Trigonal MgIn2As2 from first principles

MgIn2As2 was modelled from MgAl2As2 (R-3m; itself made from MgIn2N2 by substitution) by replacing Al by In.

How was it computed?
Structure relaxed by PBE in a DFT program. Relaxed separately: the machine-learned potential PET-MAD-S 1.6 and r2SCAN.

Computing times, on virtual CPUs of a shared Intel Xeon (Granite Rapids) server
Method | k-points | One run
PBE | 10×10×10 | 2.5 min on 1 CPU
r2SCAN | 10×10×10 | 84 s on 1 CPU
PET-MAD-S 1.6 | n/a | under 1 s on 1 CPU
One run is the wall time to compute the 5-atom cell from scratch, at fixed geometry with those k-points, plus any analysis of its bands, orbitals and charges, which differs between methods.

The density of states is a broadened average over interpolated bands, and can be 20% or more from the value at the Fermi level itself.

Where are the atoms?
The crystal is trigonal (R-3m). Its primitive cell in extended XYZ format, in Å:
5
Lattice="4.1316 0 0 -2.0658 -3.578 0 0 2.3854 -8.7121" pbc="T T T"
Mg 0 0 0
In 2.066 1.193 -5.785
In 0 -2.385 -2.927
As 2.066 -1.193 -1.598
As 0 0 -7.114

What does the calculation predict?
Formation energy (eV/atom): PBE gives −0.270, PET-MAD-S 1.6 gives −0.420, r2SCAN gives −0.411
Volume per atom (Å³): PBE gives 25.76, PET-MAD-S 1.6 gives 24.84, r2SCAN gives 24.88
Bulk modulus (GPa): PBE gives 47, PET-MAD-S 1.6 gives 55
Density of states at E_F (states/eV per atom): PBE gives 0.11, r2SCAN gives 0.07
Shear modulus (GPa): PBE gives 23, PET-MAD-S 1.6 gives 26
Highest phonon at Γ (cm⁻¹): PBE gives 209, PET-MAD-S 1.6 gives 226

It has no band gap in PBE.

What is known of its stability?
At 0 K, PBE finds no imaginary vibration at the zone centre.